Relaxed structures: Ta2WMo

The amount of Bi in Ta2WMo was varied, by putting it in place of one W atom in cells of 32 and 20 atoms. In each cell the atoms and the lattice relaxed.

Ta2WMo (C2/m), relaxed in PBEsol (VASP):
{"group": "C2/m", "cell": {"a": 5.599, "b": 8.949, "c": 2.798, "beta": 110.19}, "sites": [["Mo", "2a", 0, 0, 0], ["Ta", "4f", 0.25, 0.25, 0.5], ["W", "2b", 0, 0.5, 0]]}

Ta2WMo (C2/m), relaxed in r2SCAN (GPAW):
{"group": "C2/m", "cell": {"a": 5.653, "b": 8.98, "c": 2.828, "beta": 110.34}, "sites": [["Mo", "2a", 0, 0, 0], ["Ta", "4f", 0.25, 0.25, 0.5], ["W", "2b", 0, 0.5, 0]]}

Bi substituting for W in Ta2WMo (C2/m), 12.5% Bi, relaxed in PBEsol (VASP):
{"group": "C2/m", "cell": {"a": 15.813, "b": 9.008, "c": 9.221, "beta": 125.51}, "sites": [["Bi", "2b", 0, 0.5, 0], ["Mo", "2a", 0, 0, 0], ["Mo", "2d", 0, 0.5, 0.5], ["Mo", "4i", 0.1245, 0, 0.3764], ["Mo", "4i", 0.1284, 0.5, 0.8725], ["Mo", "4i", 0.2495, 0, 0.7496], ["Ta", "4e", 0.25, 0.25, 0], ["Ta", "4f", 0.25, 0.25, 0.5], ["Ta", "8j", 0, 0.2493, 0.2505], ["Ta", "8j", 0.1242, 0.2501, 0.6244], ["Ta", "8j", 0.1286, 0.2408, 0.1285], ["W", "2c", 0, 0, 0.5], ["W", "4i", 0.1245, 0, 0.8725], ["W", "4i", 0.1285, 0.5, 0.3861], ["W", "4i", 0.2483, 0.5, 0.7486]]}

Bi substituting for W in Ta2WMo (C2/m), 20% Bi, relaxed in PBEsol (VASP):
{"group": "C2/m", "cell": {"a": 10.763, "b": 9.049, "c": 7.098, "beta": 102.64}, "sites": [["Bi", "2a", 0, 0, 0], ["Mo", "2b", 0, 0.5, 0], ["Mo", "4i", 0.1054, 0, 0.41], ["Mo", "4i", 0.2005, 0.5, 0.7984], ["Ta", "4f", 0.25, 0.25, 0.5], ["Ta", "8j", 0.0495, 0.2505, 0.6989], ["Ta", "8j", 0.1538, 0.2594, 0.1042], ["W", "4i", 0.0976, 0.5, 0.4024], ["W", "4i", 0.2025, 0, 0.7935]]}

Bi substituting for W in Ta2WMo (C2/m), 20% Bi, relaxed in r2SCAN (GPAW):
{"group": "C2/m", "cell": {"a": 10.831, "b": 9.097, "c": 7.172, "beta": 102.61}, "sites": [["Bi", "2a", 0, 0, 0], ["Mo", "2b", 0, 0.5, 0], ["Mo", "4i", 0.1053, 0, 0.4094], ["Mo", "4i", 0.2012, 0.5, 0.7986], ["Ta", "4f", 0.25, 0.25, 0.5], ["Ta", "8j", 0.0495, 0.2505, 0.699], ["Ta", "8j", 0.154, 0.2599, 0.1043], ["W", "4i", 0.0974, 0.5, 0.4026], ["W", "4i", 0.2025, 0, 0.7933]]}
